Relaxed structures: V3Si4As2

Films of V3Si4As2 with (001) faces were cut to different thicknesses. Each has the bulk's composition, and bare surfaces. Indices refer to the conventional cell of the ordered crystal (C222). On the hexagonal axes of the simpler crystal in which Si and As aren't told apart, (001) is of the type {0001}. The in-plane lattice was held at the bulk's, and all atoms relaxed.

The (001) surface of V3Si4As2 (C222), 6.4 Å film, relaxed in PBEsol (GPAW):
9
Lattice="4.6047 0.0002 0 -2.3001 3.989 0 0 0 17.4011" pbc="T T F"
Si 0.075 1.418 6.418
Si 2.229 2.571 6.418
V 2.302 0 6.713
As 3.507 0.634 8.701
V 1.152 1.995 8.701
As -1.203 3.355 8.701
V -1.15 1.995 10.688
Si 1.191 0.774 10.983
Si 1.114 3.216 10.983

The (001) surface of V3Si4As2 (C222), 12.9 Å film, relaxed in PBEsol (GPAW):
18
Lattice="4.6047 0.0002 0 -2.3001 3.989 0 0 0 23.8395" pbc="T T F"
Si 0.098 1.414 6.393
Si 2.206 2.575 6.393
V 2.302 0 6.728
As 3.514 0.664 8.678
V 1.152 1.995 8.744
As -1.209 3.325 8.678
V -1.15 1.995 10.829
Si 1.149 0.666 10.891
Si 1.155 3.323 10.891
Si 0.003 1.328 12.948
Si 2.302 2.661 12.948
V 2.302 0 13.011
V 1.152 1.995 15.095
As 3.484 0.614 15.162
As -1.18 3.376 15.162
V -1.15 1.995 17.111
Si 1.176 0.792 17.446
Si 1.128 3.198 17.446

The (001) surface of V3Si4As2 (C222), 19.3 Å film, relaxed in PBEsol (GPAW):
27
Lattice="4.6047 0.0002 0 -2.3001 3.989 0 0 0 30.2779" pbc="T T F"
Si 0.098 1.415 6.387
Si 2.206 2.574 6.387
V 2.302 0 6.725
As 3.514 0.665 8.672
V 1.152 1.995 8.745
As -1.21 3.324 8.672
V -1.15 1.995 10.83
Si 1.155 0.663 10.883
Si 1.149 3.326 10.883
Si 0.023 1.333 12.933
Si 2.281 2.656 12.933
V 2.302 0 13.016
As 3.479 0.651 15.139
V 1.152 1.995 15.139
As -1.174 3.338 15.139
Si 1.143 0.686 17.345
V -1.15 1.995 17.262
Si 1.161 3.303 17.345
V 2.302 0 19.448
Si -0.003 1.332 19.395
Si 2.308 2.657 19.395
V 1.152 1.995 21.533
As 3.484 0.613 21.606
As -1.179 3.377 21.606
V -1.15 1.995 23.553
Si 1.177 0.792 23.891
Si 1.128 3.197 23.891
